Relaxed structures: Ta2TiC3

Films of Ta2TiC3 were cut with (001) or (110) faces. Each has the bulk's composition, and bare surfaces. Indices refer to the conventional cell of the ordered crystal (I4/mmm). On the cubic axes of the simpler crystal in which Ti and Ta aren't told apart, (001) is of the type {100} and (110) is of the type {100}. The in-plane lattice was held at the bulk's, and all atoms relaxed.

The (001) surface of Ta2TiC3 (I4/mmm), 13.2 Å film, relaxed in PBEsol (GPAW):
12
Lattice="3.116 0 0 0 3.116 0 0 0 23.9594" pbc="T T F"
C 1.558 1.558 6.444
Ta 0 0 6.617
C 0 0 8.656
Ti 1.558 1.558 8.702
Ta 0 0 10.813
C 1.558 1.558 10.87
C 0 0 13.089
Ta 1.558 1.558 13.147
Ti 0 0 15.257
C 1.558 1.558 15.303
Ta 1.558 1.558 17.342
C 0 0 17.516

The (110) surface of Ta2TiC3 (I4/mmm), 8.8 Å film, relaxed in PBEsol (GPAW):
24
Lattice="6.9499 -0.005 0 -1.3941 4.1804 0 0 0 19.603" pbc="T T F"
C 0 0 6.476
C 4.186 1.396 6.453
C 1.37 2.78 6.453
Ta 2.062 0.688 6.614
Ti -0.697 2.09 6.616
Ta 3.493 3.488 6.614
Ti 0 0 8.745
C 2.068 0.69 8.655
C -0.697 2.09 8.68
C 3.488 3.486 8.655
Ta 4.222 1.408 8.757
Ta 1.334 2.768 8.757
Ta 2.031 0.677 10.846
Ta 3.525 3.498 10.846
C 0 0 10.923
C 4.185 1.396 10.948
Ti -0.697 2.09 10.858
C 1.371 2.78 10.948
Ti 0 0 12.988
Ta 4.191 1.397 12.989
Ta 1.365 2.778 12.989
C 2.067 0.689 13.15
C -0.697 2.09 13.127
C 3.489 3.486 13.15
